Crystal record: Sc4InB2N7 (Cm)

Sc4InB2N7 was modelled from Sc4InAl2N7 (Cm; itself made from ScN by substitution) by replacing Al by B.

Method
VASP relaxed the cell in PBE, with PBE PAW potentials (B, N, Sc_sv, In_d), a 520 eV cutoff, Gaussian smearing of 0.02 eV. A copy was also relaxed with the machine-learned potential PET-OMAD-S.

Computing times, on virtual CPUs of a shared server
Method | k-points | One run
PBE (VASP) | 8×8×4 | 3.2 min on 6 CPUs
PET-OMAD-S | n/a | under 1 s on 1 CPU
One run is the wall time to compute the 14-atom cell from scratch, at fixed geometry with those k-points, plus any analysis of its bands, orbitals and charges, which differs between methods.

An atom moved by 1.1 Å as the cell relaxed, so its bonds may not be those that it was built with. The cell's proportions changed by 22% as it relaxed.

Structure
data_Sc4InB2N7
_symmetry_space_group_name_H-M 'Cm'
_symmetry_Int_Tables_number 8
_cell_length_a 13.453
_cell_length_b 3.017
_cell_length_c 8.388
_cell_angle_alpha 90
_cell_angle_beta 103.11
_cell_angle_gamma 90
loop_
_atom_site_label
_atom_site_fract_x
_atom_site_fract_y
_atom_site_fract_z
N1 0.1396 0 0.8724
N2 0.7877 0 0.0207
N3 0.5551 0 0.2018
N4 0.2845 0 0.2673
N5 0.9964 0 0.5115
N6 0.703 0 0.5551
N7 0.4457 0 0.825
B1 0.7831 0 0.1882
B2 0.2394 0 0.9615
Sc1 0.0166 0 0.0029
Sc2 0.4483 0 0.3466
Sc3 0.1553 0 0.3805
Sc4 0.5872 0 0.6956
In1 0.8581 0 0.6711

Properties
Property | Method and value
Band gap (eV) | PBE gives 0.88
Formation energy (eV/atom) | PBE gives −0.957, PET-OMAD-S gives −1.098
Volume per atom (Å³) | PBE gives 11.84, PET-OMAD-S gives 11.36
Bulk modulus (GPa) | PET-OMAD-S gives 134
Harmonic-mean electron mass (m_e) | PBE gives 0.653

In PBE the gap is direct; the valence edge is mainly N p.

Stability
At 0 K, PET-OMAD-S finds no imaginary vibration in a supercell of 28 atoms.